Relaxed structures: AlAs

Shear strain was applied to AlAs between [110] and [001]. The strain is the decrease of the right angle between them, in hundredths of a radian. Only the atoms relaxed in the strained cells.

AlAs (F-43m), +2.25% shear strain between [110] and [001], relaxed in PBEsol (VASP):
{"group": "Cm", "cell": {"a": 6.884, "b": 4.017, "c": 4.017, "beta": 124.4}, "sites": [["Al", "2a", 0.4999, 0.5, 0.0024], ["As", "2a", 0.2501, 0, 0.7476]]}

AlAs (F-43m), +4.5% shear strain between [110] and [001], relaxed in PBEsol (VASP):
{"group": "Cm", "cell": {"a": 6.811, "b": 4.017, "c": 4.018, "beta": 123.54}, "sites": [["Al", "2a", 0.4998, 0.5, 0.0046], ["As", "2a", 0.2502, 0, 0.7454]]}

AlAs (F-43m), +6.75% shear strain between [110] and [001], relaxed in PBEsol (VASP):
{"group": "Cm", "cell": {"a": 6.737, "b": 4.017, "c": 4.019, "beta": 122.67}, "sites": [["Al", "2a", 0.4995, 0.5, 0.0068], ["As", "2a", 0.2505, 0, 0.7432]]}
